Relaxed structures: Ca2Au4AgAl3

One point defect at a time was put into Ca2Au4AgAl3: Ca vacancy; Au vacancy (site 1 of 3); O interstitial. The perfect cell has 30 atoms. Its lattice was held, and the atoms relaxed.

Ca2Au4AgAl3 (P-4m2), relaxed in r2SCAN:
{"group": "P-4m2", "cell": {"a": 4.355, "c": 10.865}, "sites": [["Ag", "1a", 0, 0, 0], ["Al", "1b", 0.5, 0.5, 0], ["Al", "2g", 0, 0.5, 0.3766], ["Au", "1c", 0.5, 0.5, 0.5], ["Au", "1d", 0, 0, 0.5], ["Au", "2g", 0, 0.5, 0.1496], ["Ca", "2g", 0, 0.5, 0.7485]]}

Ca2Au4AgAl3 (P-4m2), relaxed in PBEsol:
{"group": "P-4m2", "cell": {"a": 4.299, "c": 10.922}, "sites": [["Ag", "1a", 0, 0, 0], ["Al", "1b", 0.5, 0.5, 0], ["Al", "2g", 0, 0.5, 0.3746], ["Au", "1c", 0.5, 0.5, 0.5], ["Au", "1d", 0, 0, 0.5], ["Au", "2g", 0, 0.5, 0.1499], ["Ca", "2g", 0, 0.5, 0.75]]}

Ca2Au4AgAl3 (P-4m2), relaxed in r2SCAN+rVV10:
{"group": "P-4m2", "cell": {"a": 4.327, "c": 10.863}, "sites": [["Ag", "1a", 0, 0, 0], ["Al", "1b", 0.5, 0.5, 0], ["Al", "2g", 0, 0.5, 0.3757], ["Au", "1c", 0.5, 0.5, 0.5], ["Au", "1d", 0, 0, 0.5], ["Au", "2g", 0, 0.5, 0.1496], ["Ca", "2g", 0, 0.5, 0.7488]]}

A neutral Ca vacancy in Ca2Au4AgAl3 (P-4m2), 30-atom cell, relaxed in r2SCAN:
29
Lattice="-4.3551 -4.3551 0 -8.7101 4.3551 0 0 0 -10.8647" pbc="T T T"
Al -2.159 -2.115 -10.812
Ag -8.604 0.001 -10.845
Ag -0.106 -0.001 -10.845
Al -6.551 2.115 -10.812
Au -10.888 0 -9.375
Au -6.456 -0.07 -9.189
Au -2.254 0.07 -9.189
Ca -8.696 -2.181 -8.125
Ca -4.369 -2.174 -8.125
Al -10.888 0 -6.911
Al -2.122 -0.062 -6.738
Al -6.588 0.062 -6.738
Au -6.533 -2.178 -5.437
Au -13.01 -0.011 -5.43
Au -8.765 0.011 -5.43
Au -4.355 0 -5.429
Au -10.875 2.117 -5.429
Au -6.546 2.238 -5.429
Al -8.716 -2.17 -4.113
Al -4.35 -2.185 -4.113
Al -8.71 2.178 -4.076
Ca -6.53 0.009 -2.745
Ca -2.18 -0.009 -2.745
Ca -10.888 0 -2.643
Au -8.715 -2.16 -1.647
Au -4.351 -2.195 -1.647
Au -8.71 2.178 -1.602
Al -6.533 -2.178 -0.019
Ag -4.355 0 -0.047

A neutral Ca vacancy in Ca2Au4AgAl3 (P-4m2), 30-atom cell, relaxed in PBEsol:
29
Lattice="-4.2995 -4.2995 0 -8.5989 4.2994 0 0 0 -10.922" pbc="T T T"
Al -2.138 -2.094 -10.873
Ag -8.514 -0.025 -10.907
Ag -0.085 0.025 -10.907
Al -6.461 2.094 -10.873
Au -10.749 0 -9.395
Au -6.386 -0.063 -9.249
Au -2.213 0.062 -9.249
Ca -8.583 -2.157 -8.178
Ca -4.316 -2.143 -8.178
Al -10.749 0 -6.94
Al -2.084 -0.073 -6.806
Al -6.515 0.073 -6.806
Au -6.449 -2.15 -5.495
Au -4.299 0 -5.488
Au -12.85 -0.015 -5.443
Au -8.648 0.014 -5.443
Au -10.733 2.096 -5.441
Au -6.465 2.203 -5.441
Al -4.304 -2.146 -4.125
Al -8.599 2.15 -4.056
Al -4.295 2.146 -4.125
Ca -10.749 0 -2.656
Ca -6.446 0.006 -2.746
Ca -2.152 -0.006 -2.746
Au -4.298 -2.153 -1.669
Au -8.601 -2.147 -1.669
Au -8.599 2.15 -1.591
Al -6.449 -2.15 -0.023
Ag -4.299 0 -0.04

A neutral Ca vacancy in Ca2Au4AgAl3 (P-4m2), 30-atom cell, relaxed in r2SCAN+rVV10:
29
Lattice="-4.3272 -4.3272 0 -8.6545 4.3272 0 0 0 -10.8626" pbc="T T T"
Al -2.143 -2.107 -10.809
Ag -8.559 -0.003 -10.842
Ag -0.095 0.003 -10.842
Al -6.511 2.107 -10.809
Au -10.818 0 -9.358
Au -6.42 -0.065 -9.194
Au -2.235 0.065 -9.194
Ca -8.639 -2.168 -8.125
Ca -4.342 -2.159 -8.125
Al -10.818 0 -6.906
Al -2.104 -0.067 -6.753
Al -6.55 0.067 -6.753
Au -6.491 -2.164 -5.447
Au -12.931 -0.011 -5.424
Au -8.705 0.011 -5.424
Au -4.327 0 -5.438
Au -10.806 2.107 -5.423
Au -6.503 2.22 -5.423
Al -8.656 -2.161 -4.105
Al -4.326 -2.167 -4.105
Al -8.654 2.164 -4.062
Ca -6.488 0.008 -2.741
Ca -2.167 -0.008 -2.741
Ca -10.818 0 -2.647
Au -4.321 -2.179 -1.648
Au -8.661 -2.148 -1.648
Au -8.654 2.164 -1.598
Al -6.491 -2.164 -0.02
Ag -4.327 0 -0.046

A neutral Au vacancy (site 1 of 3) in Ca2Au4AgAl3 (P-4m2), 30-atom cell, relaxed in r2SCAN:
{"group": "C222", "cell": {"a": 6.159, "b": 18.477, "c": 10.865}, "sites": [["Ag", "2b", 0, 0.5, 0], ["Ag", "4g", 0, 0.1554, 0], ["Al", "2a", 0, 0, 0], ["Al", "4g", 0, 0.3425, 0], ["Al", "4k", 0.25, 0.25, 0.6354], ["Al", "8l", 0.2256, 0.0788, 0.3971], ["Au", "2c", 0, 0.5, 0.5], ["Au", "4h", 0, 0.1728, 0.5], ["Au", "4h", 0, 0.3308, 0.5], ["Au", "4k", 0.25, 0.25, 0.8653], ["Au", "8l", 0.2431, 0.0779, 0.1661], ["Ca", "4k", 0.25, 0.25, 0.2414], ["Ca", "8l", 0.2375, 0.4158, 0.7436]]}

A neutral Au vacancy (site 1 of 3) in Ca2Au4AgAl3 (P-4m2), 30-atom cell, relaxed in PBEsol:
{"group": "C222", "cell": {"a": 6.08, "b": 18.241, "c": 10.922}, "sites": [["Ag", "2b", 0, 0.5, 0], ["Ag", "4g", 0, 0.1544, 0], ["Al", "2a", 0, 0, 0], ["Al", "4g", 0, 0.343, 0], ["Al", "4k", 0.25, 0.25, 0.6372], ["Al", "8l", 0.2024, 0.0733, 0.4001], ["Au", "2c", 0, 0.5, 0.5], ["Au", "4h", 0, 0.1767, 0.5], ["Au", "4h", 0, 0.3362, 0.5], ["Au", "4k", 0.25, 0.25, 0.8655], ["Au", "8l", 0.2403, 0.0772, 0.1689], ["Ca", "4k", 0.25, 0.25, 0.2407], ["Ca", "8l", 0.2311, 0.4151, 0.7467]]}

A neutral Au vacancy (site 1 of 3) in Ca2Au4AgAl3 (P-4m2), 30-atom cell, relaxed in r2SCAN+rVV10:
{"group": "C222", "cell": {"a": 6.12, "b": 18.359, "c": 10.863}, "sites": [["Ag", "2b", 0, 0.5, 0], ["Ag", "4g", 0, 0.155, 0], ["Al", "2a", 0, 0, 0], ["Al", "4g", 0, 0.3427, 0], ["Al", "4k", 0.25, 0.25, 0.6364], ["Al", "8l", 0.2171, 0.077, 0.3983], ["Au", "2c", 0, 0.5, 0.5], ["Au", "4h", 0, 0.1745, 0.5], ["Au", "4h", 0, 0.3329, 0.5], ["Au", "4k", 0.25, 0.25, 0.8656], ["Au", "8l", 0.242, 0.0776, 0.1673], ["Ca", "4k", 0.25, 0.25, 0.2415], ["Ca", "8l", 0.2349, 0.4155, 0.7444]]}

A neutral O interstitial in Ca2Au4AgAl3 (P-4m2), 30-atom cell, relaxed in r2SCAN:
31
Lattice="-4.3551 -4.3551 0 -8.7101 4.3551 0 0 0 -10.8647" pbc="T T T"
Ag -8.784 -0.006 -10.832
Al -6.595 2.179 -10.828
Au -6.371 -0.081 -9.472
Au -11.193 0.084 -9.468
Au -2.252 -0.013 -8.817
Ca -4.456 2.084 -8.226
Ca -8.751 2.264 -8.232
Ca -4.432 -2.184 -7.978
O -8.782 -0.004 -7.497
Al -10.562 -0.025 -6.997
Al -7.002 0.021 -7.002
Al -2.257 -0.011 -6.346
Au -6.611 2.179 -5.645
Au -12.869 -0.041 -5.495
Au -4.711 0.046 -5.509
Au -6.77 -2.021 -5.386
Au -10.778 2.008 -5.376
Au -8.765 0.004 -4.787
Al -4.417 -2.169 -4.299
Al -4.569 2.037 -3.97
Al -8.637 2.323 -3.951
Ca -2.243 0.006 -2.836
Ca -6.627 -0.077 -2.568
Ca -10.927 0.083 -2.571
Au -4.421 -2.174 -1.806
Au -4.458 2.082 -1.505
Au -8.74 2.275 -1.485
Al -6.605 -2.256 -0.004
Al -2.25 -2.093 -0.001
Ag -4.031 -0.147 -0.011
Ag -0.47 0.16 -0.007

A neutral O interstitial in Ca2Au4AgAl3 (P-4m2), 30-atom cell, relaxed in PBEsol:
31
Lattice="-4.2995 -4.2995 0 -8.5989 4.2994 0 0 0 -10.922" pbc="T T T"
Al -2.227 -2.07 -10.92
Ag -8.673 -0.01 -10.887
Al -6.506 2.152 -10.878
Au -6.301 -0.075 -9.489
Au -11.041 0.077 -9.484
Au -2.226 -0.016 -8.922
Ca -4.398 2.072 -8.28
Ca -8.642 2.218 -8.291
Ca -4.38 -2.159 -8.029
O -8.672 -0.005 -7.521
Al -10.46 -0.019 -7.015
Al -6.884 0.015 -7.023
Al -2.234 -0.02 -6.456
Au -4.635 0.051 -5.561
Au -6.533 2.154 -5.642
Au -12.731 -0.04 -5.544
Au -6.682 -2.02 -5.409
Au -10.627 1.996 -5.389
Au -8.641 0.006 -4.84
Al -4.353 -2.134 -4.304
Al -4.523 2.003 -3.972
Al -8.512 2.307 -3.941
Ca -2.212 0.009 -2.844
Ca -6.558 -0.081 -2.578
Ca -10.766 0.089 -2.581
Au -4.365 -2.146 -1.825
Au -4.399 2.056 -1.521
Au -8.628 2.246 -1.49
Al -6.521 -2.226 0
Ag -4.024 -0.154 -0.019
Ag -0.421 0.171 -0.012

A neutral O interstitial in Ca2Au4AgAl3 (P-4m2), 30-atom cell, relaxed in r2SCAN+rVV10:
31
Lattice="-4.3272 -4.3272 0 -8.6545 4.3272 0 0 0 -10.8626" pbc="T T T"
Ag -8.727 -0.005 -10.82
Al -6.554 2.165 -10.82
Au -6.328 -0.082 -9.46
Au -11.124 0.084 -9.458
Au -2.237 -0.011 -8.83
Ca -4.424 2.071 -8.226
Ca -8.698 2.25 -8.231
Ca -4.403 -2.169 -7.975
O -8.726 -0.003 -7.49
Al -10.507 -0.025 -6.998
Al -6.946 0.021 -7.001
Al -2.241 -0.01 -6.366
Au -6.569 2.166 -5.636
Au -12.793 -0.042 -5.501
Au -4.672 0.048 -5.512
Au -6.73 -2.011 -5.384
Au -10.706 1.999 -5.374
Au -8.71 0.003 -4.798
Al -4.388 -2.155 -4.291
Al -4.545 2.021 -3.957
Al -8.576 2.31 -3.941
Ca -2.229 0.006 -2.838
Ca -6.592 -0.079 -2.568
Ca -10.85 0.084 -2.569
Au -4.394 -2.16 -1.807
Au -4.432 2.072 -1.503
Au -8.683 2.257 -1.486
Al -6.562 -2.241 -0.004
Al -2.236 -2.083 -0.003
Ag -4.013 -0.148 -0.015
Ag -0.458 0.158 -0.012
